Relaxed structures: Ti2SnN

In Ti2SnN, every Ti atom was replaced by Zr, Mo or Hf. Each began in the structure of Ti2SnN, and the atoms and the lattice relaxed within its symmetry.

Ti2SnN (R3m), relaxed in r2SCAN+D3(BJ) (our DFT code):
{"group": "R3m", "cell": {"a": 3.073, "c": 20.579}, "sites": [["N", "3a", 0, 0, 0.6138], ["Sn", "3a", 0, 0, 0.4454], ["Ti", "3a", 0, 0, 0.0014], ["Ti", "3a", 0, 0, 0.2246]]}

Ti2SnN (R3m), relaxed in OFR2 (VASP):
{"group": "R3m", "cell": {"a": 3.082, "c": 20.586}, "sites": [["N", "3a", 0, 0, 0.6138], ["Sn", "3a", 0, 0, 0.4454], ["Ti", "3a", 0, 0, 0.0013], ["Ti", "3a", 0, 0, 0.2248]]}

Ti2SnN (R3m), relaxed in HSE06 (our DFT code):
{"group": "R3m", "cell": {"a": 3.076, "c": 20.633}, "sites": [["N", "3a", 0, 0, 0.6139], ["Sn", "3a", 0, 0, 0.4454], ["Ti", "3a", 0, 0, 0.0004], ["Ti", "3a", 0, 0, 0.2255]]}

Ti2SnN (R3m), relaxed in HSE12s (our DFT code):
{"group": "R3m", "cell": {"a": 3.065, "c": 20.64}, "sites": [["N", "3a", 0, 0, 0.386], ["Sn", "3a", 0, 0, 0.5546], ["Ti", "3a", 0, 0, 0.7745], ["Ti", "3a", 0, 0, 0.9996]]}

Zr2SnN (R3m), relaxed in PBEsol (our DFT code):
{"group": "R3m", "cell": {"a": 3.262, "c": 21.956}, "sites": [["N", "3a", 0, 0, 0.3866], ["Sn", "3a", 0, 0, 0.5543], ["Zr", "3a", 0, 0, 0.7774], ["Zr", "3a", 0, 0, 0.9963]]}

Zr2SnN (R3m), relaxed in OFR2 (VASP):
{"group": "R3m", "cell": {"a": 3.274, "c": 22.0}, "sites": [["N", "3a", 0, 0, 0.6136], ["Sn", "3a", 0, 0, 0.4456], ["Zr", "3a", 0, 0, 0.0039], ["Zr", "3a", 0, 0, 0.2222]]}

Zr2SnN (R3m), relaxed in HSE06 (our DFT code):
{"group": "R3m", "cell": {"a": 3.278, "c": 22.041}, "sites": [["N", "3a", 0, 0, 0.6138], ["Sn", "3a", 0, 0, 0.4456], ["Zr", "3a", 0, 0, 0.0032], ["Zr", "3a", 0, 0, 0.2227]]}

Zr2SnN (R3m), relaxed in HSE12s (our DFT code):
{"group": "R3m", "cell": {"a": 3.275, "c": 22.031}, "sites": [["N", "3a", 0, 0, 0.6138], ["Sn", "3a", 0, 0, 0.4456], ["Zr", "3a", 0, 0, 0.0031], ["Zr", "3a", 0, 0, 0.2228]]}

Mo2SnN (R3m), unstable to distortion according to a learned potential, relaxed in PBEsol (our DFT code):
{"group": "R3m", "cell": {"a": 3.202, "c": 19.571}, "sites": [["Mo", "3a", 0, 0, 0.003], ["Mo", "3a", 0, 0, 0.7721], ["N", "3a", 0, 0, 0.3855], ["Sn", "3a", 0, 0, 0.554]]}

Mo2SnN (R3m), unstable to distortion according to a learned potential, relaxed in OFR2 (VASP):
{"group": "R3m", "cell": {"a": 3.225, "c": 19.51}, "sites": [["Mo", "3a", 0, 0, 0.2275], ["Mo", "3a", 0, 0, 0.9968], ["N", "3a", 0, 0, 0.6151], ["Sn", "3a", 0, 0, 0.4458]]}

Mo2SnN (R3m), unstable to distortion according to a learned potential, relaxed in HSE06 (our DFT code):
{"group": "R3m", "cell": {"a": 3.215, "c": 19.512}, "sites": [["Mo", "3a", 0, 0, 0.0044], ["Mo", "3a", 0, 0, 0.7715], ["N", "3a", 0, 0, 0.3846], ["Sn", "3a", 0, 0, 0.5542]]}

Mo2SnN (R3m), unstable to distortion according to a learned potential, relaxed in HSE12s (our DFT code):
{"group": "R3m", "cell": {"a": 3.215, "c": 19.437}, "sites": [["Mo", "3a", 0, 0, 0.2289], ["Mo", "3a", 0, 0, 0.995], ["N", "3a", 0, 0, 0.6156], ["Sn", "3a", 0, 0, 0.4458]]}

Hf2SnN (R3m), relaxed in PBEsol (our DFT code):
{"group": "R3m", "cell": {"a": 3.221, "c": 21.763}, "sites": [["Hf", "3a", 0, 0, 0.7778], ["Hf", "3a", 0, 0, 0.9961], ["N", "3a", 0, 0, 0.3864], ["Sn", "3a", 0, 0, 0.5544]]}

Hf2SnN (R3m), relaxed in r2SCAN+D3(BJ) (our DFT code):
{"group": "R3m", "cell": {"a": 3.228, "c": 21.828}, "sites": [["Hf", "3a", 0, 0, 0.7782], ["Hf", "3a", 0, 0, 0.9958], ["N", "3a", 0, 0, 0.3861], ["Sn", "3a", 0, 0, 0.5545]]}

Hf2SnN (R3m), relaxed in OFR2 (VASP):
{"group": "R3m", "cell": {"a": 3.222, "c": 21.772}, "sites": [["Hf", "3a", 0, 0, 0.7779], ["Hf", "3a", 0, 0, 0.996], ["N", "3a", 0, 0, 0.3863], ["Sn", "3a", 0, 0, 0.5545]]}

Hf2SnN (R3m), relaxed in HSE06 (our DFT code):
{"group": "R3m", "cell": {"a": 3.243, "c": 21.893}, "sites": [["Hf", "3a", 0, 0, 0.7779], ["Hf", "3a", 0, 0, 0.9962], ["N", "3a", 0, 0, 0.386], ["Sn", "3a", 0, 0, 0.5546]]}

Hf2SnN (R3m), relaxed in HSE12s (our DFT code):
{"group": "R3m", "cell": {"a": 3.242, "c": 21.898}, "sites": [["Hf", "3a", 0, 0, 0.0037], ["Hf", "3a", 0, 0, 0.2222], ["N", "3a", 0, 0, 0.614], ["Sn", "3a", 0, 0, 0.4454]]}

Zr2SnN (R3m), held on the lattice of Ti2SnN, relaxed in r2SCAN (our DFT code):
{"group": "R3m", "cell": {"a": 3.092, "c": 20.682}, "sites": [["N", "3a", 0, 0, 0.3868], ["Sn", "3a", 0, 0, 0.554], ["Zr", "3a", 0, 0, 0.78], ["Zr", "3a", 0, 0, 0.9939]]}

Zr2SnN (R3m), held on the lattice of Ti2SnN, relaxed in PBEsol (our DFT code):
{"group": "R3m", "cell": {"a": 3.074, "c": 20.498}, "sites": [["N", "3a", 0, 0, 0.387], ["Sn", "3a", 0, 0, 0.554], ["Zr", "3a", 0, 0, 0.7798], ["Zr", "3a", 0, 0, 0.994]]}

Zr2SnN (R3m), held on the lattice of Ti2SnN, relaxed in OFR2 (VASP):
{"group": "R3m", "cell": {"a": 3.082, "c": 20.584}, "sites": [["N", "3a", 0, 0, 0.3869], ["Sn", "3a", 0, 0, 0.554], ["Zr", "3a", 0, 0, 0.7801], ["Zr", "3a", 0, 0, 0.9938]]}

Zr2SnN (R3m), held on the lattice of Ti2SnN, relaxed in HSE06 (our DFT code):
{"group": "R3m", "cell": {"a": 3.074, "c": 20.64}, "sites": [["N", "3a", 0, 0, 0.3868], ["Sn", "3a", 0, 0, 0.5541], ["Zr", "3a", 0, 0, 0.78], ["Zr", "3a", 0, 0, 0.9938]]}

Zr2SnN (R3m), held on the lattice of Ti2SnN, relaxed in HSE12s (our DFT code):
{"group": "R3m", "cell": {"a": 3.066, "c": 20.635}, "sites": [["N", "3a", 0, 0, 0.6132], ["Sn", "3a", 0, 0, 0.446], ["Zr", "3a", 0, 0, 0.0062], ["Zr", "3a", 0, 0, 0.22]]}
